Relaxed structures: CoAgCu5

Films of CoAgCu5 with (11-20) faces were cut to different thicknesses. Each has the bulk's composition, and bare surfaces. The in-plane lattice was held at the bulk's, and all atoms relaxed.

The (11-20) surface of CoAgCu5 (R3m), 3.9 Å film, spin-polarized, relaxed in r2SCAN:
21
Lattice="14.9392 0.0204 0 -0.4552 4.4633 0 0 0 15.5833" pbc="T T F"
Ag 14.708 2.26 6.262
Cu 10.567 0.429 6.61
Cu 2.206 0.889 6.592
Cu 6.138 2.827 6.608
Cu 12.302 3.627 6.591
Cu 3.896 4.058 6.606
Co 8.345 1.614 6.738
Ag 0.012 0.011 7.792
Cu 6.311 0.573 7.792
Cu 12.577 1.409 7.792
Cu 4.144 1.848 7.792
Cu 10.375 2.666 7.792
Cu 1.916 3.093 7.792
Co 8.122 3.851 7.792
Co 8.345 1.614 8.846
Cu 10.567 0.429 8.974
Cu 2.206 0.889 8.991
Cu 6.138 2.827 8.975
Cu 12.302 3.627 8.992
Cu 3.896 4.058 8.977
Ag 14.708 2.26 9.321

The (11-20) surface of CoAgCu5 (R3m), 3.9 Å film, spin-polarized, relaxed in PBEsol:
21
Lattice="14.7436 0.0069 0 -0.4532 4.444 0 0 0 15.5833" pbc="T T F"
Ag 14.51 2.234 6.288
Cu 10.408 0.411 6.607
Cu 2.169 0.889 6.593
Cu 6.079 2.814 6.605
Cu 12.136 3.596 6.588
Cu 3.848 4.037 6.604
Co 8.236 1.601 6.739
Ag 0.007 0.009 7.792
Cu 6.243 0.559 7.792
Cu 12.4 1.384 7.792
Cu 4.103 1.839 7.792
Cu 10.226 2.649 7.792
Cu 1.879 3.083 7.792
Co 8.015 3.828 7.792
Co 8.236 1.601 8.844
Cu 10.408 0.411 8.977
Cu 2.169 0.889 8.991
Cu 6.079 2.814 8.978
Cu 12.136 3.596 8.995
Cu 3.848 4.037 8.979
Ag 14.51 2.234 9.295

The (11-20) surface of CoAgCu5 (R3m), 5.2 Å film, spin-polarized, relaxed in r2SCAN:
28
Lattice="14.9392 0.0204 0 -0.4552 4.4633 0 0 0 16.8749" pbc="T T F"
Ag -0.218 2.243 6.193
Cu 2.213 0.898 6.65
Cu 10.551 0.379 6.686
Cu 6.129 2.851 6.698
Cu 12.284 3.6 6.651
Cu 3.907 4.08 6.676
Co 8.364 1.644 6.796
Ag 0.005 0.012 7.655
Cu 6.331 0.608 7.718
Cu 12.57 1.384 7.714
Cu 10.375 2.626 7.748
Cu 1.919 3.108 7.722
Cu 4.135 1.86 7.753
Co 8.114 3.842 7.794
Cu 10.602 0.394 9.127
Co 8.341 1.61 9.081
Cu 3.907 4.092 9.121
Cu 2.147 0.877 9.153
Ag -0.222 2.243 9.219
Cu 6.103 2.84 9.157
Cu 12.342 3.616 9.161
Co 8.136 3.876 10.079
Cu 6.357 0.619 10.177
Cu 12.512 1.368 10.223
Cu 4.134 1.848 10.199
Cu 10.323 2.61 10.189
Cu 1.985 3.129 10.225
Ag 0.009 0.011 10.682

The (11-20) surface of CoAgCu5 (R3m), 5.2 Å film, spin-polarized, relaxed in PBEsol:
28
Lattice="14.7436 0.0069 0 -0.4532 4.444 0 0 0 16.8749" pbc="T T F"
Ag -0.226 2.24 6.217
Cu 2.178 0.884 6.633
Cu 12.124 3.601 6.637
Cu 10.407 0.414 6.679
Cu 6.067 2.798 6.685
Cu 3.856 4.032 6.668
Co 8.241 1.605 6.858
Ag 0.006 0.02 7.666
Cu 6.256 0.554 7.74
Cu 12.408 1.394 7.725
Cu 1.884 3.081 7.727
Cu 4.083 1.823 7.756
Cu 10.223 2.654 7.754
Co 8.01 3.828 7.773
Cu 10.449 0.432 9.121
Cu 2.11 0.859 9.147
Co 8.237 1.606 9.102
Cu 6.029 2.776 9.135
Cu 3.857 4.045 9.119
Ag -0.221 2.242 9.209
Cu 12.182 3.616 9.15
Co 8.015 3.827 10.017
Cu 6.293 0.576 10.19
Cu 12.35 1.379 10.238
Cu 4.083 1.81 10.207
Cu 10.181 2.636 10.196
Cu 1.951 3.106 10.242
Ag 0.001 0.018 10.658

The (11-20) surface of CoAgCu5 (R3m), 6.5 Å film, spin-polarized, relaxed in r2SCAN:
35
Lattice="14.9392 0.0204 0 -0.4552 4.4633 0 0 0 18.1665" pbc="T T F"
Ag -0.218 2.243 6.116
Cu 2.242 0.93 6.623
Cu 12.257 3.57 6.628
Cu 10.542 0.382 6.677
Cu 6.138 2.852 6.678
Cu 3.924 4.09 6.671
Co 8.343 1.619 6.817
Ag 0.007 0.011 7.575
Cu 6.333 0.6 7.803
Cu 12.557 1.364 7.76
Cu 4.147 1.87 7.798
Cu 10.352 2.627 7.807
Cu 1.938 3.13 7.754
Co 8.116 3.848 7.866
Cu 10.6 0.405 9.083
Cu 2.166 0.9 9.083
Co 8.347 1.611 9.083
Ag -0.216 2.243 9.083
Cu 6.104 2.832 9.083
Cu 12.335 3.601 9.083
Cu 3.887 4.089 9.083
Co 8.116 3.848 10.3
Cu 6.333 0.6 10.364
Cu 12.557 1.364 10.406
Cu 4.147 1.87 10.369
Cu 10.352 2.627 10.359
Cu 1.938 3.13 10.412
Ag 0.007 0.011 10.592
Co 8.343 1.619 11.35
Cu 10.542 0.382 11.49
Cu 2.242 0.93 11.544
Cu 6.138 2.852 11.489
Cu 12.257 3.57 11.538
Cu 3.924 4.09 11.495
Ag -0.218 2.243 12.051

The (11-20) surface of CoAgCu5 (R3m), 6.5 Å film, spin-polarized, relaxed in PBEsol:
35
Lattice="14.7436 0.0069 0 -0.4532 4.444 0 0 0 18.1665" pbc="T T F"
Ag -0.222 2.235 6.157
Cu 2.206 0.921 6.622
Cu 12.092 3.556 6.623
Cu 10.383 0.38 6.676
Cu 6.084 2.826 6.679
Cu 3.875 4.053 6.668
Co 8.232 1.601 6.863
Ag 0.005 0.014 7.599
Cu 6.257 0.572 7.81
Cu 12.386 1.356 7.76
Cu 4.103 1.847 7.803
Cu 10.209 2.626 7.813
Cu 1.898 3.111 7.758
Co 8.012 3.826 7.873
Cu 10.441 0.413 9.083
Cu 2.132 0.893 9.083
Co 8.237 1.602 9.083
Ag -0.226 2.234 9.083
Cu 6.049 2.798 9.083
Cu 12.17 3.588 9.083
Cu 3.836 4.052 9.083
Co 8.012 3.826 10.293
Cu 6.257 0.572 10.357
Cu 12.386 1.356 10.406
Cu 4.103 1.847 10.364
Cu 10.209 2.626 10.353
Cu 1.898 3.111 10.409
Ag 0.005 0.014 10.567
Co 8.232 1.601 11.303
Cu 10.383 0.38 11.491
Cu 2.206 0.921 11.545
Cu 6.084 2.826 11.488
Cu 12.092 3.556 11.544
Cu 3.875 4.053 11.499
Ag -0.222 2.235 12.01
